Relaxed structures: Ge7Si

In Ge7Si, every Ge atom was replaced by C, Sn or Pb. Each began in the structure of Ge7Si, and the atoms and the lattice relaxed within its symmetry.

Ge7Si (R3m), relaxed in r2SCAN+SOC (our DFT code):
{"group": "R3m", "cell": {"a": 3.99, "c": 39.059}, "sites": [["Ge", "3a", 0, 0, 0.0003], ["Ge", "3a", 0, 0, 0.0631], ["Ge", "3a", 0, 0, 0.2497], ["Ge", "3a", 0, 0, 0.3125], ["Ge", "3a", 0, 0, 0.4989], ["Ge", "3a", 0, 0, 0.5619], ["Ge", "3a", 0, 0, 0.751], ["Si", "3a", 0, 0, 0.8125]]}

Ge7Si (R3m), relaxed in r2SCANh+SOC (our DFT code):
{"group": "R3m", "cell": {"a": 3.979, "c": 38.985}, "sites": [["Ge", "3a", 0, 0, 0.249], ["Ge", "3a", 0, 0, 0.4381], ["Ge", "3a", 0, 0, 0.5011], ["Ge", "3a", 0, 0, 0.6875], ["Ge", "3a", 0, 0, 0.7503], ["Ge", "3a", 0, 0, 0.9369], ["Ge", "3a", 0, 0, 0.9997], ["Si", "3a", 0, 0, 0.1875]]}

Ge7Si (R3m), relaxed in HSE06 (our DFT code):
{"group": "R3m", "cell": {"a": 3.997, "c": 39.131}, "sites": [["Ge", "3a", 0, 0, 0.0003], ["Ge", "3a", 0, 0, 0.0632], ["Ge", "3a", 0, 0, 0.2497], ["Ge", "3a", 0, 0, 0.3125], ["Ge", "3a", 0, 0, 0.4989], ["Ge", "3a", 0, 0, 0.5619], ["Ge", "3a", 0, 0, 0.751], ["Si", "3a", 0, 0, 0.8125]]}

C7Si (R3m), relaxed in r2SCAN (our DFT code):
{"group": "R3m", "cell": {"a": 2.671, "c": 26.446}, "sites": [["C", "3a", 0, 0, 0.0556], ["C", "3a", 0, 0, 0.2536], ["C", "3a", 0, 0, 0.3115], ["C", "3a", 0, 0, 0.5096], ["C", "3a", 0, 0, 0.5674], ["C", "3a", 0, 0, 0.7415], ["C", "3a", 0, 0, 0.9975], ["Si", "3a", 0, 0, 0.8135]]}

C7Si (R3m), relaxed in PBEsol (our DFT code):
{"group": "R3m", "cell": {"a": 2.66, "c": 26.457}, "sites": [["C", "3a", 0, 0, 0.0027], ["C", "3a", 0, 0, 0.259], ["C", "3a", 0, 0, 0.4323], ["C", "3a", 0, 0, 0.4898], ["C", "3a", 0, 0, 0.6885], ["C", "3a", 0, 0, 0.7463], ["C", "3a", 0, 0, 0.9446], ["Si", "3a", 0, 0, 0.1868]]}

C7Si (R3m), relaxed in r2SCAN+SOC (our DFT code):
{"group": "R3m", "cell": {"a": 2.67, "c": 26.445}, "sites": [["C", "3a", 0, 0, 0.0556], ["C", "3a", 0, 0, 0.2536], ["C", "3a", 0, 0, 0.3115], ["C", "3a", 0, 0, 0.5096], ["C", "3a", 0, 0, 0.5674], ["C", "3a", 0, 0, 0.7415], ["C", "3a", 0, 0, 0.9975], ["Si", "3a", 0, 0, 0.8135]]}

C7Si (R3m), relaxed in r2SCANh+SOC (our DFT code):
{"group": "R3m", "cell": {"a": 2.664, "c": 26.39}, "sites": [["C", "3a", 0, 0, 0.0556], ["C", "3a", 0, 0, 0.2536], ["C", "3a", 0, 0, 0.3115], ["C", "3a", 0, 0, 0.5096], ["C", "3a", 0, 0, 0.5674], ["C", "3a", 0, 0, 0.7414], ["C", "3a", 0, 0, 0.9975], ["Si", "3a", 0, 0, 0.8134]]}

C7Si (R3m), relaxed in HSE06 (our DFT code):
{"group": "R3m", "cell": {"a": 2.657, "c": 26.374}, "sites": [["C", "3a", 0, 0, 0.0555], ["C", "3a", 0, 0, 0.2536], ["C", "3a", 0, 0, 0.3115], ["C", "3a", 0, 0, 0.5099], ["C", "3a", 0, 0, 0.5676], ["C", "3a", 0, 0, 0.7412], ["C", "3a", 0, 0, 0.9974], ["Si", "3a", 0, 0, 0.8133]]}

C7Si (R3m), relaxed in LDA (CP2K):
{"group": "R3m", "cell": {"a": 2.642, "c": 26.255}, "sites": [["C", "3a", 0, 0, 0.0026], ["C", "3a", 0, 0, 0.2587], ["C", "3a", 0, 0, 0.4325], ["C", "3a", 0, 0, 0.4902], ["C", "3a", 0, 0, 0.6884], ["C", "3a", 0, 0, 0.7465], ["C", "3a", 0, 0, 0.9443], ["Si", "3a", 0, 0, 0.1868]]}

Sn7Si (R3m), relaxed in r2SCAN (our DFT code):
{"group": "R3m", "cell": {"a": 4.547, "c": 44.61}, "sites": [["Si", "3a", 0, 0, 0.1876], ["Sn", "3a", 0, 0, 0.2461], ["Sn", "3a", 0, 0, 0.4401], ["Sn", "3a", 0, 0, 0.5039], ["Sn", "3a", 0, 0, 0.6876], ["Sn", "3a", 0, 0, 0.7511], ["Sn", "3a", 0, 0, 0.9351], ["Sn", "3a", 0, 0, 0.9986]]}

Sn7Si (R3m), relaxed in PBEsol (our DFT code):
{"group": "R3m", "cell": {"a": 4.526, "c": 44.485}, "sites": [["Si", "3a", 0, 0, 0.1875], ["Sn", "3a", 0, 0, 0.2459], ["Sn", "3a", 0, 0, 0.4402], ["Sn", "3a", 0, 0, 0.504], ["Sn", "3a", 0, 0, 0.6877], ["Sn", "3a", 0, 0, 0.7511], ["Sn", "3a", 0, 0, 0.9351], ["Sn", "3a", 0, 0, 0.9985]]}

Sn7Si (R3m), relaxed in r2SCAN+SOC (our DFT code):
{"group": "R3m", "cell": {"a": 4.545, "c": 44.603}, "sites": [["Si", "3a", 0, 0, 0.8124], ["Sn", "3a", 0, 0, 0.0014], ["Sn", "3a", 0, 0, 0.0649], ["Sn", "3a", 0, 0, 0.2489], ["Sn", "3a", 0, 0, 0.3124], ["Sn", "3a", 0, 0, 0.4961], ["Sn", "3a", 0, 0, 0.5599], ["Sn", "3a", 0, 0, 0.7539]]}

Sn7Si (R3m), relaxed in HSE06 (our DFT code):
{"group": "R3m", "cell": {"a": 4.539, "c": 44.54}, "sites": [["Si", "3a", 0, 0, 0.1876], ["Sn", "3a", 0, 0, 0.2461], ["Sn", "3a", 0, 0, 0.4401], ["Sn", "3a", 0, 0, 0.5039], ["Sn", "3a", 0, 0, 0.6876], ["Sn", "3a", 0, 0, 0.7511], ["Sn", "3a", 0, 0, 0.9351], ["Sn", "3a", 0, 0, 0.9986]]}

Sn7Si (R3m), relaxed in LDA (CP2K):
{"group": "R3m", "cell": {"a": 4.448, "c": 43.608}, "sites": [["Si", "3a", 0, 0, 0.1875], ["Sn", "3a", 0, 0, 0.2464], ["Sn", "3a", 0, 0, 0.4399], ["Sn", "3a", 0, 0, 0.5037], ["Sn", "3a", 0, 0, 0.6876], ["Sn", "3a", 0, 0, 0.7511], ["Sn", "3a", 0, 0, 0.9352], ["Sn", "3a", 0, 0, 0.9987]]}

Pb7Si (R3m), unstable to distortion according to a learned potential, relaxed in PBEsol (our DFT code):
{"group": "R3m", "cell": {"a": 4.753, "c": 46.862}, "sites": [["Pb", "3a", 0, 0, 0.0022], ["Pb", "3a", 0, 0, 0.0656], ["Pb", "3a", 0, 0, 0.2484], ["Pb", "3a", 0, 0, 0.3119], ["Pb", "3a", 0, 0, 0.4938], ["Pb", "3a", 0, 0, 0.5582], ["Pb", "3a", 0, 0, 0.7563], ["Si", "3a", 0, 0, 0.8135]]}

Pb7Si (R3m), unstable to distortion according to a learned potential, relaxed in r2SCAN+SOC (our DFT code):
{"group": "R3m", "cell": {"a": 4.782, "c": 47.338}, "sites": [["Pb", "3a", 0, 0, 0.0022], ["Pb", "3a", 0, 0, 0.0657], ["Pb", "3a", 0, 0, 0.2484], ["Pb", "3a", 0, 0, 0.3119], ["Pb", "3a", 0, 0, 0.4941], ["Pb", "3a", 0, 0, 0.5582], ["Pb", "3a", 0, 0, 0.7563], ["Si", "3a", 0, 0, 0.8131]]}

Pb7Si (R3m), unstable to distortion according to a learned potential, relaxed in HSE06 (our DFT code):
{"group": "R3m", "cell": {"a": 4.763, "c": 47.209}, "sites": [["Pb", "3a", 0, 0, 0.0021], ["Pb", "3a", 0, 0, 0.0652], ["Pb", "3a", 0, 0, 0.2488], ["Pb", "3a", 0, 0, 0.312], ["Pb", "3a", 0, 0, 0.4948], ["Pb", "3a", 0, 0, 0.5588], ["Pb", "3a", 0, 0, 0.7557], ["Si", "3a", 0, 0, 0.8125]]}

Pb7Si (R3m), unstable to distortion according to a learned potential, relaxed in LDA (CP2K):
{"group": "R3m", "cell": {"a": 4.601, "c": 45.497}, "sites": [["Pb", "3a", 0, 0, 0.0018], ["Pb", "3a", 0, 0, 0.065], ["Pb", "3a", 0, 0, 0.2489], ["Pb", "3a", 0, 0, 0.3121], ["Pb", "3a", 0, 0, 0.4955], ["Pb", "3a", 0, 0, 0.5592], ["Pb", "3a", 0, 0, 0.7549], ["Si", "3a", 0, 0, 0.8126]]}
